Relaxed structures: Ni6SbTe2

In Ni6SbTe2, every Te atom was replaced by S or Se. Each began in the structure of Ni6SbTe2, and the atoms and the lattice relaxed within its symmetry.

Ni6SbTe2 (I4mm), relaxed in LDA (Quantum ESPRESSO):
{"group": "I4mm", "cell": {"a": 3.739, "c": 18.688}, "sites": [["Ni", "2a", 0, 0, 0.0012], ["Ni", "2a", 0, 0, 0.3124], ["Ni", "4b", 0, 0.5, 0.0935], ["Ni", "4b", 0, 0.5, 0.4075], ["Sb", "2a", 0, 0, 0.5], ["Te", "2a", 0, 0, 0.1799], ["Te", "2a", 0, 0, 0.8143]]}

Ni6SbSe2 (I4mm), held on the lattice of Ni6SbTe2, relaxed in LDA (Quantum ESPRESSO) (doubtful):
{"group": "I4mm", "cell": {"a": 3.739, "c": 18.688}, "sites": [["Ni", "2a", 0, 0, 0.0023], ["Ni", "2a", 0, 0, 0.3028], ["Ni", "4b", 0, 0.5, 0.1005], ["Ni", "4b", 0, 0.5, 0.402], ["Sb", "2a", 0, 0, 0.5009], ["Se", "2a", 0, 0, 0.1761], ["Se", "2a", 0, 0, 0.8228]]}
